Relaxed structures: Mg3Zn2Te5

In Mg3Zn2Te5, every Te atom was replaced by S or Se. Each began in the structure of Mg3Zn2Te5, and the atoms and the lattice relaxed within its symmetry.

Mg3Zn2Te5 (I-4m2), relaxed in r2SCAN+D3(BJ) (our DFT code):
{"group": "I-4m2", "cell": {"a": 4.432, "c": 31.658}, "sites": [["Mg", "2b", 0, 0, 0.5], ["Mg", "4e", 0, 0, 0.3023], ["Te", "2d", 0, 0.5, 0.75], ["Te", "4f", 0, 0.5, 0.1453], ["Te", "4f", 0, 0.5, 0.5523], ["Zn", "4e", 0, 0, 0.0988]]}

Mg3Zn2S5 (I-4m2), relaxed in r2SCAN (our DFT code):
{"group": "I-4m2", "cell": {"a": 3.92, "c": 27.864}, "sites": [["Mg", "2a", 0, 0, 0], ["Mg", "4e", 0, 0, 0.1978], ["S", "2c", 0, 0.5, 0.25], ["S", "4f", 0, 0.5, 0.0519], ["S", "4f", 0, 0.5, 0.6459], ["Zn", "4e", 0, 0, 0.4011]]}

Mg3Zn2S5 (I-4m2), relaxed in PBEsol (VASP):
{"group": "I-4m2", "cell": {"a": 3.902, "c": 27.808}, "sites": [["Mg", "2a", 0, 0, 0], ["Mg", "4e", 0, 0, 0.1976], ["S", "2c", 0, 0.5, 0.25], ["S", "4f", 0, 0.5, 0.0522], ["S", "4f", 0, 0.5, 0.6454], ["Zn", "4e", 0, 0, 0.4012]]}

Mg3Zn2S5 (I-4m2), relaxed in LDA (CP2K):
{"group": "I-4m2", "cell": {"a": 3.885, "c": 27.639}, "sites": [["Mg", "2a", 0, 0, 0], ["Mg", "4e", 0, 0, 0.1974], ["S", "2c", 0, 0.5, 0.25], ["S", "4f", 0, 0.5, 0.0527], ["S", "4f", 0, 0.5, 0.6446], ["Zn", "4e", 0, 0, 0.4014]]}

Mg3Zn2Se5 (I-4m2), relaxed in r2SCAN (our DFT code):
{"group": "I-4m2", "cell": {"a": 4.117, "c": 29.304}, "sites": [["Mg", "2b", 0, 0, 0.5], ["Mg", "4e", 0, 0, 0.3021], ["Se", "2d", 0, 0.5, 0.75], ["Se", "4f", 0, 0.5, 0.1459], ["Se", "4f", 0, 0.5, 0.552], ["Zn", "4e", 0, 0, 0.0989]]}

Mg3Zn2Se5 (I-4m2), relaxed in PBEsol (VASP):
{"group": "I-4m2", "cell": {"a": 4.101, "c": 29.263}, "sites": [["Mg", "2b", 0, 0, 0.5], ["Mg", "4e", 0, 0, 0.3022], ["Se", "2d", 0, 0.5, 0.75], ["Se", "4f", 0, 0.5, 0.1455], ["Se", "4f", 0, 0.5, 0.5523], ["Zn", "4e", 0, 0, 0.0989]]}

Mg3Zn2Se5 (I-4m2), relaxed in r2SCAN+D3(BJ) (our DFT code):
{"group": "I-4m2", "cell": {"a": 4.094, "c": 29.153}, "sites": [["Mg", "2b", 0, 0, 0.5], ["Mg", "4e", 0, 0, 0.3021], ["Se", "2d", 0, 0.5, 0.75], ["Se", "4f", 0, 0.5, 0.1459], ["Se", "4f", 0, 0.5, 0.552], ["Zn", "4e", 0, 0, 0.0989]]}

Mg3Zn2Se5 (I-4m2), relaxed in LDA (CP2K):
{"group": "I-4m2", "cell": {"a": 4.082, "c": 29.045}, "sites": [["Mg", "2b", 0, 0, 0.5], ["Mg", "4e", 0, 0, 0.3026], ["Se", "2d", 0, 0.5, 0.75], ["Se", "4f", 0, 0.5, 0.1449], ["Se", "4f", 0, 0.5, 0.5525], ["Zn", "4e", 0, 0, 0.0987]]}
